Relaxed structures from a DFT study of Zr on Mo's site in MoSe2 (P63/mmc)

They can include metastable forms and reference structures, such as a clean host or a free molecule. Learned potentials proposed many of the starting structures, and made any amorphous part.

A periodic cell (Mo17Se36Zr), relaxed in r2SCAN+rVV10:
54
Lattice="9.916 0 0 4.958 8.5875 0 0 0 13.0926" pbc="T T T"
Se 1.741 0.906 1.583
Se 8.179 0.909 1.572
Se 4.963 0.954 1.614
Se 3.303 3.818 1.628
Se 6.622 3.821 1.63
Se 9.917 3.92 1.584
Se 4.964 6.693 1.632
Se 8.278 6.688 1.609
Se 11.566 6.687 1.613
Mo 3.329 1.889 3.272
Mo 6.577 1.894 3.271
Zr 9.898 1.897 3.27
Mo 4.955 4.77 3.272
Mo 8.263 4.815 3.272
Mo 11.564 4.803 3.272
Mo 6.651 7.611 3.271
Mo 9.914 7.631 3.272
Mo 13.187 7.611 3.272
Se 4.963 0.953 4.929
Se 3.304 3.818 4.915
Se 6.622 3.821 4.912
Se 4.965 6.693 4.911
Se 8.277 6.687 4.934
Se 11.567 6.686 4.93
Se 1.739 0.906 4.958
Se 8.182 0.908 4.969
Se 9.917 3.918 4.958
Se 3.305 1.904 8.156
Se 6.612 1.905 8.157
Se 9.917 1.906 8.156
Se 4.958 4.768 8.158
Se 8.264 4.767 8.157
Se 11.569 4.768 8.156
Se 6.612 7.632 8.158
Se 9.917 7.632 8.157
Se 13.221 7.631 8.157
Mo 1.657 0.959 9.815
Mo 4.963 0.959 9.814
Mo 8.269 0.959 9.814
Mo 3.31 3.821 9.814
Mo 6.615 3.821 9.815
Mo 9.921 3.821 9.814
Mo 4.962 6.684 9.814
Mo 8.268 6.683 9.814
Mo 11.574 6.683 9.814
Se 3.304 1.909 11.473
Se 6.609 1.909 11.472
Se 9.914 1.91 11.473
Se 4.956 4.772 11.472
Se 8.263 4.772 11.47
Se 11.566 4.773 11.472
Se 6.609 7.636 11.472
Se 9.916 7.635 11.471
Se 13.219 7.636 11.472

A periodic cell (Mo17Se36Zr, atomic moments summing to 1.7 μB), relaxed in r2SCAN+rVV10:
54
Lattice="9.916 0 0 4.958 8.5875 0 0 0 13.0926" pbc="T T T"
Se 1.734 0.905 1.565
Se 8.181 0.908 1.573
Se 4.954 0.954 1.609
Se 3.315 3.824 1.625
Se 6.622 3.82 1.624
Se 9.914 3.913 1.565
Se 4.966 6.7 1.628
Se 8.284 6.687 1.599
Se 11.56 6.678 1.606
Mo 3.321 1.904 3.272
Mo 6.566 1.899 3.273
Zr 9.913 1.905 3.271
Mo 4.964 4.781 3.271
Mo 8.268 4.813 3.272
Mo 11.565 4.788 3.271
Mo 6.664 7.611 3.27
Mo 9.915 7.631 3.271
Mo 13.179 7.6 3.27
Se 4.954 0.953 4.934
Se 3.314 3.826 4.917
Se 6.622 3.821 4.918
Se 4.965 6.7 4.914
Se 8.283 6.688 4.943
Se 11.562 6.679 4.936
Se 1.734 0.905 4.976
Se 8.182 0.908 4.969
Se 9.914 3.912 4.978
Se 3.306 1.907 8.158
Se 6.61 1.906 8.158
Se 9.915 1.906 8.156
Se 4.957 4.769 8.157
Se 8.263 4.769 8.158
Se 11.568 4.769 8.156
Se 6.61 7.632 8.158
Se 9.915 7.632 8.159
Se 13.222 7.633 8.157
Mo 1.657 0.959 9.815
Mo 4.962 0.959 9.815
Mo 8.268 0.959 9.815
Mo 3.31 3.821 9.815
Mo 6.614 3.821 9.814
Mo 9.921 3.821 9.814
Mo 4.962 6.683 9.815
Mo 8.267 6.683 9.815
Mo 11.574 6.683 9.814
Se 3.303 1.909 11.473
Se 6.611 1.909 11.472
Se 9.914 1.908 11.473
Se 4.956 4.771 11.473
Se 8.262 4.771 11.471
Se 11.568 4.772 11.471
Se 6.609 7.634 11.472
Se 9.915 7.633 11.471
Se 13.219 7.634 11.472

A periodic cell (Mo17Se36Zr, charge +2), relaxed in r2SCAN+rVV10:
54
Lattice="9.916 0 0 4.958 8.5875 0 0 0 13.0926" pbc="T T T"
Se 1.733 0.896 1.574
Se 8.177 0.899 1.58
Se 4.953 0.959 1.618
Se 3.326 3.824 1.623
Se 6.624 3.817 1.625
Se 9.908 3.922 1.576
Se 4.97 6.707 1.625
Se 8.296 6.685 1.589
Se 11.554 6.665 1.61
Mo 3.311 1.915 3.272
Mo 6.561 1.9 3.284
Zr 9.913 1.908 3.273
Mo 4.971 4.786 3.273
Mo 8.259 4.83 3.277
Mo 11.571 4.776 3.275
Mo 6.678 7.597 3.263
Mo 9.913 7.627 3.273
Mo 13.174 7.595 3.259
Se 4.941 0.953 4.927
Se 3.319 3.835 4.921
Se 6.627 3.823 4.923
Se 4.965 6.708 4.912
Se 11.566 6.675 4.933
Se 1.739 0.895 4.965
Se 8.172 0.907 4.963
Se 9.906 3.915 4.973
Se 8.287 6.696 4.954
Se 3.307 1.907 8.162
Se 6.608 1.904 8.162
Se 9.914 1.905 8.162
Se 4.958 4.767 8.164
Se 8.265 4.769 8.161
Se 11.565 4.766 8.159
Se 6.609 7.631 8.162
Se 9.914 7.633 8.165
Se 13.222 7.634 8.161
Mo 1.658 0.959 9.813
Mo 4.962 0.962 9.817
Mo 8.27 0.96 9.814
Mo 3.311 3.821 9.814
Mo 6.617 3.82 9.813
Mo 9.921 3.823 9.815
Mo 4.963 6.687 9.815
Mo 8.267 6.683 9.814
Mo 11.575 6.682 9.812
Se 3.299 1.908 11.469
Se 6.612 1.909 11.467
Se 9.913 1.908 11.467
Se 4.955 4.773 11.464
Se 8.26 4.771 11.465
Se 11.569 4.773 11.466
Se 6.61 7.636 11.467
Se 9.915 7.631 11.463
Se 13.216 7.634 11.466

A periodic cell (Mo17Se36Zr, charge -2), relaxed in r2SCAN+rVV10:
54
Lattice="9.916 0 0 4.958 8.5875 0 0 0 13.0926" pbc="T T T"
Se 1.733 0.899 1.561
Se 4.96 0.935 1.6
Se 8.18 0.898 1.56
Se 3.299 3.8 1.632
Se 6.616 3.802 1.63
Se 9.916 3.889 1.563
Se 4.959 6.676 1.633
Se 8.27 6.668 1.617
Se 11.563 6.67 1.603
Mo 3.335 1.869 3.274
Mo 6.568 1.875 3.273
Zr 9.906 1.882 3.274
Mo 4.954 4.756 3.273
Mo 8.262 4.782 3.273
Mo 11.558 4.789 3.273
Mo 6.637 7.603 3.274
Mo 9.915 7.617 3.273
Mo 13.183 7.595 3.274
Se 4.96 0.934 4.947
Se 3.299 3.801 4.914
Se 6.616 3.803 4.915
Se 4.959 6.675 4.915
Se 8.271 6.667 4.93
Se 11.563 6.668 4.943
Se 1.734 0.897 4.986
Se 8.18 0.896 4.987
Se 9.917 3.886 4.981
Se 3.304 1.894 8.158
Se 6.609 1.894 8.159
Se 9.914 1.894 8.157
Se 4.956 4.757 8.155
Se 8.261 4.755 8.158
Se 11.566 4.756 8.158
Se 6.608 7.618 8.158
Se 9.913 7.619 8.159
Se 13.22 7.62 8.157
Mo 1.656 0.943 9.819
Mo 4.961 0.945 9.82
Mo 8.267 0.944 9.819
Mo 3.309 3.807 9.819
Mo 6.611 3.807 9.819
Mo 9.919 3.806 9.82
Mo 4.96 6.667 9.819
Mo 8.265 6.668 9.819
Mo 11.572 6.668 9.819
Se 3.303 1.893 11.481
Se 6.61 1.893 11.481
Se 9.915 1.892 11.482
Se 4.957 4.755 11.484
Se 8.26 4.755 11.48
Se 11.568 4.756 11.481
Se 6.608 7.618 11.48
Se 9.915 7.617 11.48
Se 13.22 7.618 11.48

A periodic cell (Mo17Se36Zr, charge -1, atomic moments summing to 0.9 μB), relaxed in r2SCAN+rVV10:
54
Lattice="9.916 0 0 4.958 8.5875 0 0 0 13.0926" pbc="T T T"
Se 1.738 0.91 1.572
Se 8.182 0.91 1.567
Se 4.962 0.953 1.607
Se 3.303 3.819 1.628
Se 6.622 3.82 1.629
Se 9.918 3.916 1.575
Se 4.963 6.692 1.629
Se 8.276 6.689 1.61
Se 11.566 6.688 1.606
Mo 3.333 1.889 3.271
Mo 6.575 1.893 3.271
Zr 9.904 1.896 3.271
Mo 4.956 4.771 3.271
Mo 8.264 4.811 3.271
Mo 11.564 4.806 3.271
Mo 6.645 7.613 3.271
Mo 9.915 7.633 3.271
Mo 13.189 7.61 3.271
Se 4.963 0.952 4.936
Se 3.303 3.818 4.914
Se 6.622 3.819 4.913
Se 4.964 6.691 4.913
Se 8.276 6.688 4.932
Se 11.567 6.687 4.936
Se 1.739 0.908 4.968
Se 8.183 0.909 4.975
Se 9.919 3.914 4.968
Se 3.305 1.907 8.155
Se 6.611 1.907 8.155
Se 9.916 1.908 8.155
Se 4.957 4.77 8.154
Se 8.263 4.769 8.155
Se 11.568 4.77 8.155
Se 6.61 7.633 8.156
Se 9.916 7.633 8.156
Se 13.221 7.633 8.155
Mo 1.657 0.959 9.815
Mo 4.962 0.959 9.815
Mo 8.268 0.959 9.815
Mo 3.31 3.821 9.815
Mo 6.614 3.821 9.815
Mo 9.921 3.821 9.815
Mo 4.962 6.682 9.815
Mo 8.267 6.683 9.815
Mo 11.574 6.683 9.815
Se 3.304 1.908 11.475
Se 6.61 1.908 11.475
Se 9.915 1.908 11.475
Se 4.957 4.771 11.475
Se 8.262 4.771 11.473
Se 11.568 4.771 11.474
Se 6.609 7.634 11.474
Se 9.916 7.633 11.474
Se 13.221 7.634 11.474

A periodic cell (Mo17Se36Zr, charge +1, atomic moments summing to 2.6 μB), relaxed in r2SCAN+rVV10:
54
Lattice="9.916 0 0 4.958 8.5875 0 0 0 13.0926" pbc="T T T"
Se 1.743 0.901 1.569
Se 4.97 0.945 1.586
Se 8.182 0.907 1.567
Se 3.294 3.813 1.631
Se 6.62 3.818 1.627
Se 9.919 3.929 1.573
Se 4.964 6.689 1.623
Se 8.283 6.687 1.585
Se 11.559 6.696 1.586
Mo 3.363 1.873 3.268
Mo 6.56 1.89 3.279
Zr 9.907 1.903 3.271
Mo 4.954 4.767 3.271
Mo 8.248 4.832 3.274
Mo 11.566 4.84 3.273
Mo 6.656 7.589 3.268
Mo 9.915 7.635 3.271
Mo 13.181 7.599 3.264
Se 3.294 3.813 4.91
Se 6.621 3.82 4.919
Se 4.962 6.689 4.916
Se 1.749 0.903 4.968
Se 4.964 0.943 4.957
Se 8.181 0.91 4.975
Se 9.914 3.925 4.972
Se 8.278 6.696 4.957
Se 11.564 6.699 4.955
Se 3.305 1.908 8.16
Se 6.61 1.907 8.161
Se 9.915 1.907 8.159
Se 4.957 4.77 8.159
Se 8.263 4.77 8.16
Se 11.566 4.769 8.16
Se 6.608 7.632 8.161
Se 9.914 7.633 8.163
Se 13.222 7.634 8.16
Mo 1.657 0.959 9.815
Mo 4.964 0.96 9.816
Mo 8.269 0.959 9.815
Mo 3.31 3.821 9.815
Mo 6.615 3.822 9.814
Mo 9.921 3.821 9.815
Mo 4.963 6.683 9.816
Mo 8.266 6.683 9.815
Mo 11.575 6.684 9.814
Se 3.303 1.907 11.47
Se 6.612 1.909 11.47
Se 9.915 1.907 11.471
Se 4.956 4.77 11.47
Se 8.261 4.769 11.469
Se 11.569 4.77 11.469
Se 6.61 7.633 11.47
Se 9.915 7.631 11.467
Se 13.22 7.633 11.469

A periodic cell (Mo37Se76Zr), relaxed in r2SCAN+rVV10:
114
Lattice="-11.5687 -8.5875 0 -13.2214 5.725 0 -6.6107 0 -13.0926" pbc="T T T"
Se -16.425 -7.689 -11.503
Se -24.767 -4.774 -11.479
Se -21.467 -4.775 -11.463
Se -14.887 -4.779 -11.462
Se -18.178 -4.652 -11.501
Se -26.394 -1.923 -11.476
Se -23.119 -1.909 -11.477
Se -19.84 -1.855 -11.477
Se -16.518 -1.861 -11.478
Se -13.236 -1.922 -11.48
Se -9.954 -1.939 -11.479
Se -24.801 0.943 -11.478
Se -11.612 0.939 -11.478
Se -8.362 0.898 -11.504
Se -21.491 0.974 -11.478
Se -18.183 0.976 -11.478
Se -14.872 0.955 -11.485
Se -19.831 3.835 -11.463
Se -16.489 3.789 -11.475
Zr -18.176 -6.68 -9.818
Mo -14.812 -6.704 -9.816
Mo -26.413 -3.83 -9.817
Mo -23.116 -3.821 -9.817
Mo -13.233 -3.827 -9.817
Mo -19.838 -3.745 -9.817
Mo -16.519 -3.748 -9.816
Mo -24.765 -0.959 -9.816
Mo -11.594 -0.97 -9.818
Mo -8.318 -0.993 -9.819
Mo -21.49 -0.926 -9.817
Mo -18.178 -0.923 -9.817
Mo -14.866 -0.937 -9.817
Mo -23.157 1.894 -9.818
Mo -19.835 1.93 -9.818
Mo -16.514 1.895 -9.818
Mo -13.237 1.909 -9.818
Mo -9.976 1.883 -9.819
Mo -18.126 4.733 -9.818
Se -21.468 -4.777 -8.173
Se -14.886 -4.779 -8.172
Se -11.579 -4.782 -8.156
Se -26.395 -1.924 -8.158
Se -23.119 -1.909 -8.157
Se -19.84 -1.855 -8.157
Se -16.517 -1.861 -8.157
Se -13.235 -1.922 -8.155
Se -9.954 -1.938 -8.157
Se -11.612 0.938 -8.159
Se -21.491 0.974 -8.158
Se -18.183 0.977 -8.157
Se -14.872 0.955 -8.151
Se -19.834 3.835 -8.173
Se -16.489 3.789 -8.159
Se -13.199 3.812 -8.156
Se -16.427 -7.689 -8.131
Se -18.179 -4.654 -8.133
Se -8.364 0.897 -8.134
Se -18.179 -6.679 -4.935
Se -14.872 -6.679 -4.932
Se -11.568 -6.678 -4.93
Se -23.136 -3.815 -4.931
Se -19.831 -3.816 -4.933
Se -16.525 -3.816 -4.932
Se -13.221 -3.817 -4.93
Se -9.916 -3.816 -4.93
Se -21.484 -0.953 -4.931
Se -18.178 -0.955 -4.933
Se -14.872 -0.954 -4.931
Se -11.568 -0.953 -4.93
Se -8.263 -0.953 -4.933
Se -4.957 -0.954 -4.934
Se -19.831 1.91 -4.933
Se -16.525 1.909 -4.932
Se -13.22 1.909 -4.93
Se -9.917 1.909 -4.932
Se -14.873 4.772 -4.931
Mo -13.221 -7.633 -3.271
Mo -21.484 -4.769 -3.273
Mo -18.178 -4.771 -3.273
Mo -14.874 -4.771 -3.272
Mo -11.568 -4.77 -3.27
Mo -8.262 -4.77 -3.273
Mo -23.136 -1.907 -3.271
Mo -19.831 -1.907 -3.273
Mo -16.526 -1.909 -3.273
Mo -13.221 -1.908 -3.271
Mo -9.915 -1.908 -3.272
Mo -6.61 -1.908 -3.274
Mo -18.179 0.955 -3.275
Mo -14.874 0.954 -3.272
Mo -11.569 0.955 -3.27
Mo -8.263 0.956 -3.274
Mo -4.957 0.954 -3.274
Mo -16.526 3.817 -3.273
Mo -13.221 3.818 -3.272
Se -14.876 -6.68 -1.613
Se -11.569 -6.679 -1.609
Se -23.137 -3.816 -1.612
Se -19.833 -3.816 -1.614
Se -16.526 -3.818 -1.613
Se -13.222 -3.817 -1.611
Se -9.915 -3.816 -1.612
Se -6.611 -3.817 -1.614
Se -21.484 -0.953 -1.612
Se -18.179 -0.954 -1.614
Se -14.875 -0.955 -1.613
Se -11.569 -0.955 -1.612
Se -8.263 -0.954 -1.615
Se -4.958 -0.954 -1.614
Se -16.528 1.908 -1.614
Se -13.223 1.91 -1.612
Se -9.916 1.91 -1.614
Se -6.611 1.908 -1.615
Se -14.876 4.771 -1.612

A periodic cell (Mo37Se76Zr, charge -2), relaxed in r2SCAN+rVV10:
114
Lattice="-11.5687 -8.5875 0 -13.2214 5.725 0 -6.6107 0 -13.0926" pbc="T T T"
Se -16.442 -7.684 -11.527
Se -24.778 -4.777 -11.479
Se -21.475 -4.777 -11.467
Se -14.886 -4.78 -11.466
Se -18.181 -4.672 -11.527
Se -26.414 -1.922 -11.483
Se -23.124 -1.911 -11.479
Se -19.838 -1.877 -11.483
Se -16.525 -1.88 -11.482
Se -13.235 -1.919 -11.478
Se -9.944 -1.93 -11.482
Se -24.801 0.942 -11.479
Se -11.598 0.941 -11.482
Se -8.352 0.903 -11.526
Se -21.492 0.967 -11.479
Se -18.183 0.968 -11.479
Se -14.876 0.953 -11.484
Se -19.835 3.829 -11.467
Se -16.504 3.798 -11.483
Zr -18.181 -6.68 -9.819
Mo -14.827 -6.698 -9.819
Mo -26.426 -3.828 -9.819
Mo -23.13 -3.82 -9.82
Mo -19.844 -3.768 -9.82
Mo -16.519 -3.769 -9.819
Mo -13.23 -3.826 -9.819
Mo -24.775 -0.967 -9.82
Mo -11.589 -0.966 -9.819
Mo -8.305 -0.989 -9.819
Mo -21.485 -0.936 -9.82
Mo -18.182 -0.934 -9.819
Mo -14.877 -0.943 -9.819
Mo -23.157 1.899 -9.819
Mo -19.837 1.916 -9.819
Mo -16.517 1.902 -9.819
Mo -13.234 1.901 -9.819
Mo -9.966 1.891 -9.819
Mo -18.143 4.737 -9.819
Se -21.475 -4.777 -8.172
Se -14.886 -4.78 -8.172
Se -11.579 -4.784 -8.16
Se -26.413 -1.922 -8.156
Se -23.124 -1.911 -8.16
Se -19.838 -1.877 -8.157
Se -16.525 -1.88 -8.156
Se -13.235 -1.919 -8.16
Se -9.944 -1.93 -8.156
Se -11.598 0.941 -8.156
Se -21.492 0.966 -8.16
Se -18.183 0.968 -8.16
Se -14.876 0.953 -8.154
Se -19.835 3.828 -8.172
Se -16.504 3.798 -8.156
Se -13.209 3.81 -8.16
Se -16.442 -7.684 -8.112
Se -18.182 -4.672 -8.112
Se -8.352 0.903 -8.112
Se -18.178 -6.679 -4.939
Se -14.871 -6.678 -4.934
Se -11.568 -6.679 -4.93
Se -23.137 -3.815 -4.933
Se -19.834 -3.816 -4.934
Se -16.525 -3.816 -4.935
Se -13.22 -3.817 -4.933
Se -9.917 -3.817 -4.932
Se -21.485 -0.954 -4.932
Se -18.179 -0.954 -4.934
Se -14.873 -0.954 -4.933
Se -11.568 -0.954 -4.933
Se -8.262 -0.956 -4.935
Se -4.958 -0.955 -4.935
Se -19.831 1.909 -4.935
Se -16.527 1.909 -4.933
Se -13.221 1.909 -4.933
Se -9.917 1.911 -4.934
Se -14.873 4.772 -4.933
Mo -13.221 -7.633 -3.27
Mo -21.485 -4.77 -3.272
Mo -18.179 -4.77 -3.277
Mo -14.873 -4.77 -3.273
Mo -11.568 -4.77 -3.269
Mo -8.262 -4.77 -3.274
Mo -23.137 -1.908 -3.269
Mo -19.832 -1.908 -3.273
Mo -16.526 -1.908 -3.274
Mo -13.22 -1.908 -3.272
Mo -9.915 -1.908 -3.273
Mo -6.61 -1.909 -3.273
Mo -18.179 0.955 -3.273
Mo -14.873 0.955 -3.273
Mo -11.568 0.955 -3.273
Mo -8.263 0.955 -3.277
Mo -4.957 0.955 -3.276
Mo -16.526 3.817 -3.273
Mo -13.221 3.817 -3.273
Se -14.875 -6.678 -1.613
Se -11.568 -6.679 -1.607
Se -23.138 -3.817 -1.611
Se -19.83 -3.817 -1.613
Se -16.527 -3.817 -1.613
Se -13.222 -3.816 -1.611
Se -9.914 -3.816 -1.612
Se -6.61 -3.817 -1.611
Se -21.483 -0.952 -1.611
Se -18.179 -0.954 -1.613
Se -14.874 -0.954 -1.613
Se -11.568 -0.954 -1.612
Se -8.262 -0.953 -1.614
Se -4.957 -0.953 -1.613
Se -16.527 1.909 -1.613
Se -13.221 1.909 -1.612
Se -9.915 1.908 -1.614
Se -6.61 1.909 -1.617
Se -14.873 4.77 -1.612

A periodic cell (Mo37Se76Zr, charge -1, atomic moments summing to 0.9 μB), relaxed in r2SCAN+rVV10:
114
Lattice="-11.5687 -8.5875 0 -13.2214 5.725 0 -6.6107 0 -13.0926" pbc="T T T"
Se -16.429 -7.687 -11.512
Se -24.771 -4.774 -11.479
Se -21.471 -4.774 -11.465
Se -14.885 -4.778 -11.465
Se -18.179 -4.656 -11.511
Se -26.4 -1.922 -11.481
Se -23.119 -1.908 -11.479
Se -19.838 -1.862 -11.482
Se -16.52 -1.865 -11.481
Se -13.234 -1.919 -11.479
Se -9.948 -1.934 -11.481
Se -24.799 0.943 -11.479
Se -11.605 0.941 -11.481
Se -8.36 0.9 -11.513
Se -21.49 0.972 -11.479
Se -18.182 0.975 -11.479
Se -14.872 0.956 -11.485
Se -19.832 3.832 -11.466
Se -16.494 3.793 -11.481
Zr -18.181 -6.68 -9.818
Mo -14.815 -6.702 -9.818
Mo -26.418 -3.827 -9.818
Mo -23.123 -3.817 -9.818
Mo -19.84 -3.753 -9.818
Mo -16.518 -3.754 -9.818
Mo -13.231 -3.826 -9.818
Mo -24.768 -0.963 -9.818
Mo -11.59 -0.966 -9.818
Mo -8.31 -0.991 -9.818
Mo -21.484 -0.929 -9.818
Mo -18.179 -0.925 -9.818
Mo -14.87 -0.938 -9.818
Mo -23.156 1.898 -9.818
Mo -19.835 1.923 -9.818
Mo -16.514 1.9 -9.818
Mo -13.234 1.906 -9.818
Mo -9.972 1.889 -9.818
Mo -18.132 4.735 -9.818
Se -21.471 -4.774 -8.171
Se -14.885 -4.778 -8.171
Se -11.578 -4.782 -8.158
Se -26.399 -1.922 -8.155
Se -23.119 -1.908 -8.158
Se -19.838 -1.862 -8.155
Se -16.52 -1.865 -8.155
Se -13.233 -1.919 -8.158
Se -9.948 -1.934 -8.156
Se -11.605 0.941 -8.156
Se -21.49 0.972 -8.158
Se -18.182 0.975 -8.157
Se -14.872 0.956 -8.151
Se -19.833 3.832 -8.171
Se -16.494 3.793 -8.155
Se -13.202 3.813 -8.157
Se -16.429 -7.687 -8.124
Se -18.179 -4.656 -8.125
Se -8.36 0.9 -8.124
Se -18.179 -6.679 -4.938
Se -14.871 -6.679 -4.933
Se -11.568 -6.679 -4.929
Se -23.137 -3.815 -4.932
Se -19.833 -3.816 -4.934
Se -16.525 -3.816 -4.934
Se -13.22 -3.817 -4.932
Se -9.916 -3.817 -4.931
Se -21.485 -0.954 -4.931
Se -18.179 -0.954 -4.933
Se -14.873 -0.954 -4.932
Se -11.568 -0.954 -4.932
Se -8.263 -0.955 -4.934
Se -4.957 -0.955 -4.934
Se -19.832 1.909 -4.933
Se -16.527 1.908 -4.932
Se -13.221 1.909 -4.932
Se -9.917 1.91 -4.934
Se -14.874 4.772 -4.932
Mo -13.221 -7.633 -3.27
Mo -21.484 -4.77 -3.273
Mo -18.179 -4.77 -3.276
Mo -14.873 -4.77 -3.273
Mo -11.568 -4.77 -3.269
Mo -8.263 -4.77 -3.272
Mo -23.136 -1.908 -3.269
Mo -19.831 -1.908 -3.273
Mo -16.526 -1.908 -3.273
Mo -13.22 -1.908 -3.272
Mo -9.915 -1.908 -3.273
Mo -6.61 -1.908 -3.273
Mo -18.179 0.955 -3.273
Mo -14.874 0.955 -3.272
Mo -11.568 0.955 -3.273
Mo -8.263 0.955 -3.276
Mo -4.957 0.955 -3.276
Mo -16.526 3.817 -3.273
Mo -13.221 3.817 -3.272
Se -14.875 -6.679 -1.613
Se -11.568 -6.679 -1.608
Se -23.137 -3.817 -1.611
Se -19.831 -3.817 -1.613
Se -16.527 -3.817 -1.614
Se -13.222 -3.816 -1.611
Se -9.915 -3.815 -1.611
Se -6.61 -3.817 -1.612
Se -21.483 -0.953 -1.611
Se -18.178 -0.954 -1.613
Se -14.874 -0.954 -1.613
Se -11.568 -0.954 -1.612
Se -8.262 -0.953 -1.615
Se -4.957 -0.953 -1.614
Se -16.527 1.908 -1.613
Se -13.221 1.909 -1.612
Se -9.915 1.908 -1.614
Se -6.61 1.909 -1.617
Se -14.874 4.77 -1.612

A periodic cell (Mo17Se36Zr, charge +1, net moment 3 μB), relaxed in HSE06:
54
Lattice="9.916 0 0 4.958 8.5875 0 0 0 13.0926" pbc="T T T"
Se 1.75 0.899 1.59
Se 4.966 0.938 1.596
Se 8.178 0.904 1.594
Se 9.918 3.934 1.592
Se 4.96 6.691 1.649
Se 8.285 6.691 1.598
Se 11.553 6.696 1.596
Se 3.292 3.81 1.654
Se 6.621 3.813 1.652
Mo 3.377 1.867 3.27
Mo 6.541 1.876 3.276
Zr 9.915 1.908 3.27
Mo 4.956 4.769 3.271
Mo 8.249 4.851 3.273
Mo 11.569 4.855 3.272
Mo 6.671 7.582 3.268
Mo 9.918 7.637 3.271
Mo 13.159 7.588 3.266
Se 1.752 0.901 4.949
Se 4.962 0.936 4.946
Se 8.177 0.907 4.947
Se 3.291 3.812 4.887
Se 6.622 3.815 4.892
Se 4.958 6.691 4.89
Se 8.282 6.697 4.943
Se 11.556 6.699 4.945
Se 9.916 3.933 4.951
Se 3.307 1.908 8.182
Se 6.61 1.907 8.182
Se 9.917 1.907 8.18
Se 4.959 4.769 8.181
Se 8.264 4.77 8.182
Se 11.569 4.769 8.181
Se 6.611 7.632 8.182
Se 9.916 7.634 8.183
Se 13.224 7.633 8.182
Mo 1.657 0.958 9.815
Mo 4.962 0.959 9.817
Mo 8.269 0.959 9.815
Mo 3.31 3.821 9.815
Mo 6.615 3.821 9.815
Mo 9.92 3.821 9.815
Mo 4.963 6.683 9.815
Mo 8.267 6.683 9.815
Mo 11.574 6.683 9.814
Se 3.304 1.91 11.449
Se 6.612 1.91 11.449
Se 9.916 1.91 11.45
Se 4.957 4.772 11.449
Se 8.262 4.772 11.448
Se 11.569 4.773 11.448
Se 6.611 7.634 11.449
Se 9.916 7.633 11.447
Se 13.22 7.634 11.448

A periodic cell (Mo17Se36Zr, charge -1, net moment 1 μB), relaxed in HSE06:
54
Lattice="9.916 0 0 4.958 8.5875 0 0 0 13.0926" pbc="T T T"
Se 1.744 0.907 1.595
Se 4.968 0.949 1.625
Se 8.176 0.905 1.578
Se 3.298 3.817 1.65
Se 6.617 3.82 1.645
Se 9.92 3.922 1.599
Se 4.961 6.686 1.644
Se 8.271 6.687 1.631
Se 11.566 6.696 1.623
Mo 3.351 1.885 3.27
Mo 6.572 1.904 3.27
Zr 9.886 1.881 3.27
Mo 4.952 4.768 3.27
Mo 8.258 4.806 3.27
Mo 11.564 4.826 3.27
Mo 6.635 7.607 3.27
Mo 9.917 7.634 3.27
Mo 13.198 7.603 3.27
Se 1.745 0.906 4.945
Se 4.968 0.948 4.915
Se 3.298 3.815 4.89
Se 6.617 3.819 4.895
Se 9.921 3.921 4.941
Se 4.962 6.685 4.896
Se 8.271 6.686 4.909
Se 11.567 6.695 4.917
Se 8.177 0.904 4.962
Se 3.307 1.91 8.179
Se 6.611 1.91 8.179
Se 9.917 1.909 8.178
Se 4.958 4.771 8.178
Se 8.264 4.772 8.179
Se 11.57 4.772 8.179
Se 6.611 7.634 8.18
Se 9.917 7.635 8.179
Se 13.223 7.634 8.179
Mo 1.657 0.959 9.816
Mo 4.963 0.959 9.816
Mo 8.268 0.959 9.816
Mo 3.31 3.821 9.816
Mo 6.614 3.821 9.816
Mo 9.921 3.821 9.816
Mo 4.962 6.682 9.816
Mo 8.268 6.684 9.816
Mo 11.574 6.684 9.816
Se 3.307 1.909 11.453
Se 6.612 1.91 11.452
Se 9.917 1.909 11.454
Se 4.958 4.771 11.454
Se 8.264 4.772 11.452
Se 11.57 4.772 11.452
Se 6.611 7.634 11.452
Se 9.917 7.634 11.452
Se 13.223 7.634 11.452

A periodic cell (Mo17Se36Zr, charge -2), relaxed in HSE06:
54
Lattice="9.916 0 0 4.958 8.5875 0 0 0 13.0926" pbc="T T T"
Se 1.732 0.898 1.583
Se 4.958 0.934 1.622
Se 8.179 0.897 1.582
Se 9.915 3.888 1.585
Se 8.269 6.667 1.638
Se 11.562 6.669 1.625
Se 3.298 3.8 1.654
Se 6.614 3.801 1.651
Se 4.958 6.675 1.655
Mo 3.335 1.869 3.274
Mo 6.568 1.875 3.273
Zr 9.906 1.882 3.274
Mo 4.954 4.757 3.273
Mo 8.262 4.782 3.273
Mo 11.558 4.789 3.273
Mo 6.637 7.604 3.274
Mo 9.915 7.617 3.273
Mo 13.183 7.595 3.274
Se 4.959 0.933 4.926
Se 3.297 3.8 4.893
Se 6.615 3.802 4.894
Se 4.958 6.674 4.893
Se 8.269 6.666 4.908
Se 11.562 6.668 4.922
Se 1.733 0.896 4.965
Se 8.179 0.895 4.966
Se 9.915 3.885 4.96
Se 3.305 1.895 8.18
Se 6.61 1.895 8.18
Se 9.916 1.895 8.178
Se 4.957 4.758 8.176
Se 8.262 4.756 8.18
Se 11.568 4.756 8.179
Se 6.609 7.619 8.18
Se 9.915 7.62 8.18
Se 13.221 7.62 8.179
Mo 1.656 0.943 9.819
Mo 4.961 0.944 9.82
Mo 8.266 0.944 9.819
Mo 3.309 3.807 9.819
Mo 6.611 3.807 9.819
Mo 9.919 3.806 9.82
Mo 4.96 6.667 9.819
Mo 8.265 6.668 9.819
Mo 11.572 6.668 9.819
Se 3.304 1.894 11.46
Se 6.611 1.895 11.46
Se 9.916 1.893 11.46
Se 4.958 4.757 11.463
Se 8.261 4.756 11.459
Se 11.569 4.757 11.459
Se 6.609 7.619 11.459
Se 9.916 7.618 11.459
Se 13.221 7.619 11.459
